Relaxed structures: Cd2HgS2Se

Biaxial strain was applied to Cd2HgS2Se in the (0001) plane. Positive strain is tensile. Indices refer to the conventional cell of the ordered crystal (P3m1). The atoms and the rest of the lattice relaxed, so that the only stress is the imposed one.

Cd2HgS2Se (P3m1), -0.8% biaxial strain in the (0001) plane, relaxed in PBE (VASP):
{"group": "P3m1", "cell": {"a": 4.243, "c": 21.075}, "sites": [["Cd", "1b", "1/3", "2/3", 0.4998], ["Cd", "1b", "1/3", "2/3", 0.8359], ["Cd", "1c", "2/3", "1/3", 0.3252], ["Cd", "1c", "2/3", "1/3", 0.6748], ["Hg", "1b", "1/3", "2/3", 0.1623], ["Hg", "1c", "2/3", "1/3", 0.9979], ["S", "1b", "1/3", "2/3", 0.039], ["S", "1b", "1/3", "2/3", 0.7136], ["S", "1c", "2/3", "1/3", 0.2032], ["S", "1c", "2/3", "1/3", 0.8744], ["Se", "1b", "1/3", "2/3", 0.3727], ["Se", "1c", "2/3", "1/3", 0.5473]]}

Cd2HgS2Se (P3m1), +0.8% biaxial strain in the (0001) plane, relaxed in PBE (VASP):
{"group": "P3m1", "cell": {"a": 4.311, "c": 20.792}, "sites": [["Cd", "1b", "1/3", "2/3", 0.5009], ["Cd", "1b", "1/3", "2/3", 0.8368], ["Cd", "1c", "2/3", "1/3", 0.3262], ["Cd", "1c", "2/3", "1/3", 0.6759], ["Hg", "1b", "1/3", "2/3", 0.1635], ["Hg", "1c", "2/3", "1/3", 0.9989], ["S", "1b", "1/3", "2/3", 0.0379], ["S", "1b", "1/3", "2/3", 0.7126], ["S", "1c", "2/3", "1/3", 0.2021], ["S", "1c", "2/3", "1/3", 0.8733], ["Se", "1b", "1/3", "2/3", 0.3716], ["Se", "1c", "2/3", "1/3", 0.5463]]}

Cd2HgS2Se (P3m1), +1.6% biaxial strain in the (0001) plane, relaxed in PBE (VASP):
{"group": "P3m1", "cell": {"a": 4.345, "c": 20.653}, "sites": [["Cd", "1b", "1/3", "2/3", 0.5015], ["Cd", "1b", "1/3", "2/3", 0.8372], ["Cd", "1c", "2/3", "1/3", 0.3268], ["Cd", "1c", "2/3", "1/3", 0.6764], ["Hg", "1b", "1/3", "2/3", 0.1641], ["Hg", "1c", "2/3", "1/3", 0.9994], ["S", "1b", "1/3", "2/3", 0.0373], ["S", "1b", "1/3", "2/3", 0.7121], ["S", "1c", "2/3", "1/3", 0.2017], ["S", "1c", "2/3", "1/3", 0.8727], ["Se", "1b", "1/3", "2/3", 0.3711], ["Se", "1c", "2/3", "1/3", 0.5458]]}

Cd2HgS2Se (P3m1), +1.6% biaxial strain in the (0001) plane, other dimensions held, relaxed in PBE (VASP):
{"group": "P3m1", "cell": {"a": 4.345, "c": 20.933}, "sites": [["Cd", "1b", "1/3", "2/3", 0.501], ["Cd", "1b", "1/3", "2/3", 0.8367], ["Cd", "1c", "2/3", "1/3", 0.3264], ["Cd", "1c", "2/3", "1/3", 0.6757], ["Hg", "1b", "1/3", "2/3", 0.1636], ["Hg", "1c", "2/3", "1/3", 0.9989], ["S", "1b", "1/3", "2/3", 0.0379], ["S", "1b", "1/3", "2/3", 0.7125], ["S", "1c", "2/3", "1/3", 0.2023], ["S", "1c", "2/3", "1/3", 0.8733], ["Se", "1b", "1/3", "2/3", 0.3716], ["Se", "1c", "2/3", "1/3", 0.5461]]}
